Relaxed structures: TiSe2

A second layer was laid on a sheet of TiSe2, in different stackings. The atoms and the in-plane lattice relaxed, and the threefold axis kept the layers from sliding.

A sheet of TiSe2, two layers, parallel, Se over Se, relaxed in PBE+D3(BJ) (VASP):
6
Lattice="3.4785 0 0 -1.7393 3.0125 0 0 0 22.9784" pbc="T T F"
Se 0 2.008 6.649
Ti 0 0 8.222
Se 1.739 1.004 9.779
Se 1.739 1.004 13.2
Ti 0 2.008 14.756
Se 0 0 16.329
